Relaxed structures: Sc8Pt4Cu2ZnCd

Biaxial strain was applied to Sc8Pt4Cu2ZnCd in the (001) plane. Positive strain is tensile. Indices refer to the conventional cell of the ordered crystal (P2/m). The atoms and the rest of the lattice relaxed, so that the only stress is the imposed one.

Sc8Pt4Cu2ZnCd (P2/m), -0.8% biaxial strain in the (001) plane, relaxed in r2SCAN:
{"group": "P2/m", "cell": {"a": 8.008, "b": 4.632, "c": 8.13, "beta": 109.03}, "sites": [["Cd", "1e", 0.5, 0.5, 0], ["Cu", "1a", 0, 0, 0], ["Cu", "1f", 0, 0.5, 0.5], ["Pt", "2m", 0.2559, 0, 0.7538], ["Pt", "2n", 0.2564, 0.5, 0.2541], ["Sc", "2m", 0.1178, 0, 0.3747], ["Sc", "2m", 0.3628, 0, 0.1283], ["Sc", "2n", 0.1113, 0.5, 0.8682], ["Sc", "2n", 0.365, 0.5, 0.617], ["Zn", "1g", 0.5, 0, 0.5]]}

Sc8Pt4Cu2ZnCd (P2/m), -0.8% biaxial strain in the (001) plane, relaxed in PBEsol:
{"group": "P2/m", "cell": {"a": 7.946, "b": 4.595, "c": 8.071, "beta": 109.06}, "sites": [["Cd", "1e", 0.5, 0.5, 0], ["Cu", "1a", 0, 0, 0], ["Cu", "1f", 0, 0.5, 0.5], ["Pt", "2m", 0.2566, 0, 0.754], ["Pt", "2n", 0.2569, 0.5, 0.2543], ["Sc", "2m", 0.1177, 0, 0.3745], ["Sc", "2m", 0.3628, 0, 0.1282], ["Sc", "2n", 0.1113, 0.5, 0.8684], ["Sc", "2n", 0.365, 0.5, 0.6173], ["Zn", "1g", 0.5, 0, 0.5]]}

Sc8Pt4Cu2ZnCd (P2/m), -0.8% biaxial strain in the (001) plane, relaxed in HSE06:
{"group": "P2/m", "cell": {"a": 8.035, "b": 4.644, "c": 8.147, "beta": 109.03}, "sites": [["Cd", "1e", 0.5, 0.5, 0], ["Cu", "1a", 0, 0, 0], ["Cu", "1f", 0, 0.5, 0.5], ["Pt", "2m", 0.2552, 0, 0.7537], ["Pt", "2n", 0.2555, 0.5, 0.2542], ["Sc", "2m", 0.1184, 0, 0.3745], ["Sc", "2m", 0.3635, 0, 0.1284], ["Sc", "2n", 0.1122, 0.5, 0.8686], ["Sc", "2n", 0.3657, 0.5, 0.6174], ["Zn", "1g", 0.5, 0, 0.5]]}

Sc8Pt4Cu2ZnCd (P2/m), -1.6% biaxial strain in the (001) plane, relaxed in r2SCAN:
{"group": "P2/m", "cell": {"a": 7.943, "b": 4.595, "c": 8.183, "beta": 108.73}, "sites": [["Cd", "1e", 0.5, 0.5, 0], ["Cu", "1a", 0, 0, 0], ["Cu", "1f", 0, 0.5, 0.5], ["Pt", "2m", 0.2565, 0, 0.7559], ["Pt", "2n", 0.2576, 0.5, 0.2575], ["Sc", "2m", 0.1176, 0, 0.3747], ["Sc", "2m", 0.3625, 0, 0.1293], ["Sc", "2n", 0.1106, 0.5, 0.8679], ["Sc", "2n", 0.3651, 0.5, 0.6184], ["Zn", "1g", 0.5, 0, 0.5]]}

Sc8Pt4Cu2ZnCd (P2/m), -1.6% biaxial strain in the (001) plane, relaxed in PBEsol:
{"group": "P2/m", "cell": {"a": 7.882, "b": 4.558, "c": 8.125, "beta": 108.73}, "sites": [["Cd", "1e", 0.5, 0.5, 0], ["Cu", "1a", 0, 0, 0], ["Cu", "1f", 0, 0.5, 0.5], ["Pt", "2m", 0.2571, 0, 0.7562], ["Pt", "2n", 0.258, 0.5, 0.2579], ["Sc", "2m", 0.1174, 0, 0.3745], ["Sc", "2m", 0.3625, 0, 0.1292], ["Sc", "2n", 0.1107, 0.5, 0.868], ["Sc", "2n", 0.3651, 0.5, 0.6187], ["Zn", "1g", 0.5, 0, 0.5]]}

Sc8Pt4Cu2ZnCd (P2/m), -1.6% biaxial strain in the (001) plane, relaxed in HSE06:
{"group": "P2/m", "cell": {"a": 7.97, "b": 4.607, "c": 8.195, "beta": 108.75}, "sites": [["Cd", "1e", 0.5, 0.5, 0], ["Cu", "1a", 0, 0, 0], ["Cu", "1f", 0, 0.5, 0.5], ["Pt", "2m", 0.2556, 0, 0.7561], ["Pt", "2n", 0.2566, 0.5, 0.2577], ["Sc", "2m", 0.1181, 0, 0.3744], ["Sc", "2m", 0.3634, 0, 0.1294], ["Sc", "2n", 0.1116, 0.5, 0.868], ["Sc", "2n", 0.3659, 0.5, 0.6188], ["Zn", "1g", 0.5, 0, 0.5]]}

Sc8Pt4Cu2ZnCd (P2/m), -2.4% biaxial strain in the (001) plane, relaxed in r2SCAN:
{"group": "P2/m", "cell": {"a": 7.879, "b": 4.558, "c": 8.244, "beta": 108.39}, "sites": [["Cd", "1e", 0.5, 0.5, 0], ["Cu", "1a", 0, 0, 0], ["Cu", "1f", 0, 0.5, 0.5], ["Pt", "2m", 0.2574, 0, 0.7589], ["Pt", "2n", 0.2591, 0.5, 0.262], ["Sc", "2m", 0.1172, 0, 0.3748], ["Sc", "2m", 0.362, 0, 0.1303], ["Sc", "2n", 0.1097, 0.5, 0.8673], ["Sc", "2n", 0.3651, 0.5, 0.6199], ["Zn", "1g", 0.5, 0, 0.5]]}

Sc8Pt4Cu2ZnCd (P2/m), -2.4% biaxial strain in the (001) plane, relaxed in PBEsol:
{"group": "P2/m", "cell": {"a": 7.818, "b": 4.521, "c": 8.183, "beta": 108.38}, "sites": [["Cd", "1e", 0.5, 0.5, 0], ["Cu", "1a", 0, 0, 0], ["Cu", "1f", 0, 0.5, 0.5], ["Pt", "2m", 0.2579, 0, 0.7593], ["Pt", "2n", 0.2594, 0.5, 0.2624], ["Sc", "2m", 0.117, 0, 0.3746], ["Sc", "2m", 0.362, 0, 0.1302], ["Sc", "2n", 0.1098, 0.5, 0.8675], ["Sc", "2n", 0.3651, 0.5, 0.6202], ["Zn", "1g", 0.5, 0, 0.5]]}

Sc8Pt4Cu2ZnCd (P2/m), -2.4% biaxial strain in the (001) plane, relaxed in HSE06:
{"group": "P2/m", "cell": {"a": 7.905, "b": 4.569, "c": 8.252, "beta": 108.4}, "sites": [["Cd", "1e", 0.5, 0.5, 0], ["Cu", "1a", 0, 0, 0], ["Cu", "1f", 0, 0.5, 0.5], ["Pt", "2m", 0.2565, 0, 0.7596], ["Pt", "2n", 0.258, 0.5, 0.2625], ["Sc", "2m", 0.1177, 0, 0.3743], ["Sc", "2m", 0.363, 0, 0.1306], ["Sc", "2n", 0.1107, 0.5, 0.8672], ["Sc", "2n", 0.366, 0.5, 0.6204], ["Zn", "1g", 0.5, 0, 0.5]]}

Sc8Pt4Cu2ZnCd (P2/m), -2.4% biaxial strain in the (001) plane, other dimensions held, relaxed in r2SCAN:
{"group": "P2/m", "cell": {"a": 7.879, "b": 4.558, "c": 8.062, "beta": 108.89}, "sites": [["Cd", "1e", 0.5, 0.5, 0], ["Cu", "1a", 0, 0, 0], ["Cu", "1f", 0, 0.5, 0.5], ["Pt", "2m", 0.2566, 0, 0.7549], ["Pt", "2n", 0.257, 0.5, 0.2553], ["Sc", "2m", 0.1178, 0, 0.3748], ["Sc", "2m", 0.3628, 0, 0.1287], ["Sc", "2n", 0.1111, 0.5, 0.8684], ["Sc", "2n", 0.3651, 0.5, 0.6177], ["Zn", "1g", 0.5, 0, 0.5]]}

Sc8Pt4Cu2ZnCd (P2/m), -2.4% biaxial strain in the (001) plane, other dimensions held, relaxed in PBEsol:
{"group": "P2/m", "cell": {"a": 7.818, "b": 4.521, "c": 8.001, "beta": 108.91}, "sites": [["Cd", "1e", 0.5, 0.5, 0], ["Cu", "1a", 0, 0, 0], ["Cu", "1f", 0, 0.5, 0.5], ["Pt", "2m", 0.2571, 0, 0.7551], ["Pt", "2n", 0.2575, 0.5, 0.2556], ["Sc", "2m", 0.1176, 0, 0.3746], ["Sc", "2m", 0.3628, 0, 0.1286], ["Sc", "2n", 0.1111, 0.5, 0.8685], ["Sc", "2n", 0.3651, 0.5, 0.6179], ["Zn", "1g", 0.5, 0, 0.5]]}

Sc8Pt4Cu2ZnCd (P2/m), -2.4% biaxial strain in the (001) plane, other dimensions held, relaxed in HSE06:
{"group": "P2/m", "cell": {"a": 7.905, "b": 4.569, "c": 8.083, "beta": 108.88}, "sites": [["Cd", "1e", 0.5, 0.5, 0], ["Cu", "1a", 0, 0, 0], ["Cu", "1f", 0, 0.5, 0.5], ["Pt", "2m", 0.2557, 0, 0.7548], ["Pt", "2n", 0.2561, 0.5, 0.2554], ["Sc", "2m", 0.1183, 0, 0.3745], ["Sc", "2m", 0.3636, 0, 0.1289], ["Sc", "2n", 0.112, 0.5, 0.8686], ["Sc", "2n", 0.3658, 0.5, 0.6182], ["Zn", "1g", 0.5, 0, 0.5]]}
